Relaxed structures: Si3Ge3N8

A uniaxial stress strained Si3Ge3N8 along [0001]. Positive strain is tensile. Indices refer to the conventional cell of the ordered crystal (R3). On the cubic axes of the simpler crystal in which Ge and Si aren't told apart, [0001] is of the type <111>. The atoms and the rest of the lattice relaxed, so that the only stress is the imposed one.

Si3Ge3N8 (R3), relaxed in PBEsol (GPAW):
{"group": "R3", "cell": {"a": 9.409, "c": 5.778}, "sites": [["Ge", "9b", 0.0453, 0.2115, 0.0834], ["N", "3a", 0, 0, 0.0574], ["N", "3a", 0, 0, 0.5574], ["N", "9b", 0.0161, 0.5423, 0.9917], ["N", "9b", 0.0222, 0.4853, 0.4694], ["Si", "9b", 0.0402, 0.8334, 0.584]]}

Si3Ge3N8 (R3), relaxed in PBE+D3(BJ) (SIESTA):
{"group": "R3", "cell": {"a": 9.429, "c": 5.795}, "sites": [["Ge", "9b", 0.0456, 0.2115, 0.0835], ["N", "3a", 0, 0, 0.0529], ["N", "3a", 0, 0, 0.5548], ["N", "9b", 0.0152, 0.5409, 0.9932], ["N", "9b", 0.0213, 0.4863, 0.47], ["Si", "9b", 0.0402, 0.8335, 0.5842]]}

Si3Ge3N8 (R3), +1.5% uniaxial strain along [0001], relaxed in PBEsol (GPAW):
{"group": "R3", "cell": {"a": 9.38, "c": 5.864}, "sites": [["Ge", "9b", 0.0472, 0.2127, 0.0829], ["N", "3a", 0, 0, 0.0574], ["N", "3a", 0, 0, 0.5578], ["N", "9b", 0.0166, 0.5435, 0.992], ["N", "9b", 0.0223, 0.4844, 0.4691], ["Si", "9b", 0.0414, 0.8338, 0.5843]]}

Si3Ge3N8 (R3), +1.5% uniaxial strain along [0001], relaxed in PBE+D3(BJ) (SIESTA):
{"group": "R3", "cell": {"a": 9.404, "c": 5.881}, "sites": [["Ge", "9b", 0.0474, 0.2127, 0.0831], ["N", "3a", 0, 0, 0.0533], ["N", "3a", 0, 0, 0.5554], ["N", "9b", 0.0158, 0.5423, 0.9934], ["N", "9b", 0.0215, 0.4853, 0.4694], ["Si", "9b", 0.0413, 0.8338, 0.5845]]}

Si3Ge3N8 (R3), +3% uniaxial strain along [0001], relaxed in PBEsol (GPAW):
{"group": "R3", "cell": {"a": 9.351, "c": 5.95}, "sites": [["Ge", "9b", 0.0489, 0.2139, 0.0826], ["N", "3a", 0, 0, 0.0574], ["N", "3a", 0, 0, 0.5582], ["N", "9b", 0.0171, 0.5449, 0.9922], ["N", "9b", 0.0226, 0.4833, 0.4687], ["Si", "9b", 0.0425, 0.8342, 0.5846]]}

Si3Ge3N8 (R3), +3% uniaxial strain along [0001], relaxed in PBE+D3(BJ) (SIESTA):
{"group": "R3", "cell": {"a": 9.378, "c": 5.968}, "sites": [["Ge", "9b", 0.0491, 0.2139, 0.0828], ["N", "3a", 0, 0, 0.0532], ["N", "3a", 0, 0, 0.5559], ["N", "9b", 0.0164, 0.5439, 0.9937], ["N", "9b", 0.0218, 0.4842, 0.4689], ["Si", "9b", 0.0424, 0.8342, 0.5849]]}

Si3Ge3N8 (R3), +4.5% uniaxial strain along [0001], relaxed in PBEsol (GPAW):
{"group": "R3", "cell": {"a": 9.323, "c": 6.037}, "sites": [["Ge", "9b", 0.0506, 0.215, 0.0822], ["N", "3a", 0, 0, 0.0573], ["N", "3a", 0, 0, 0.5587], ["N", "9b", 0.0177, 0.5463, 0.9924], ["N", "9b", 0.0229, 0.4823, 0.4684], ["Si", "9b", 0.0436, 0.8344, 0.585]]}

Si3Ge3N8 (R3), +4.5% uniaxial strain along [0001], relaxed in r2SCAN (VASP):
{"group": "R3", "cell": {"a": 9.287, "c": 6.013}, "sites": [["Ge", "9b", 0.0496, 0.2144, 0.082], ["N", "3a", 0, 0, 0.06], ["N", "3a", 0, 0, 0.5602], ["N", "9b", 0.0183, 0.547, 0.9916], ["N", "9b", 0.0237, 0.4822, 0.468], ["Si", "9b", 0.0431, 0.8341, 0.585]]}

Si3Ge3N8 (R3), +4.5% uniaxial strain along [0001], relaxed in PBE+D3(BJ) (SIESTA):
{"group": "R3", "cell": {"a": 9.353, "c": 6.055}, "sites": [["Ge", "9b", 0.0507, 0.215, 0.0824], ["N", "3a", 0, 0, 0.0534], ["N", "3a", 0, 0, 0.5565], ["N", "9b", 0.0171, 0.5455, 0.994], ["N", "9b", 0.0222, 0.4831, 0.4684], ["Si", "9b", 0.0433, 0.8344, 0.5853]]}

Si3Ge3N8 (R3), +4.5% uniaxial strain along [0001], other dimensions held, relaxed in PBEsol (GPAW):
{"group": "R3", "cell": {"a": 9.409, "c": 6.037}, "sites": [["Ge", "9b", 0.0492, 0.2141, 0.0822], ["N", "3a", 0, 0, 0.0602], ["N", "3a", 0, 0, 0.5607], ["N", "9b", 0.0181, 0.5469, 0.9914], ["N", "9b", 0.0236, 0.4824, 0.4679], ["Si", "9b", 0.0428, 0.8341, 0.5848]]}

Si3Ge3N8 (R3), +4.5% uniaxial strain along [0001], other dimensions held, relaxed in PBE+D3(BJ) (SIESTA):
{"group": "R3", "cell": {"a": 9.429, "c": 6.055}, "sites": [["Ge", "9b", 0.0495, 0.2142, 0.0824], ["N", "3a", 0, 0, 0.0563], ["N", "3a", 0, 0, 0.5584], ["N", "9b", 0.0174, 0.5462, 0.9931], ["N", "9b", 0.023, 0.4831, 0.4678], ["Si", "9b", 0.0427, 0.8342, 0.5851]]}
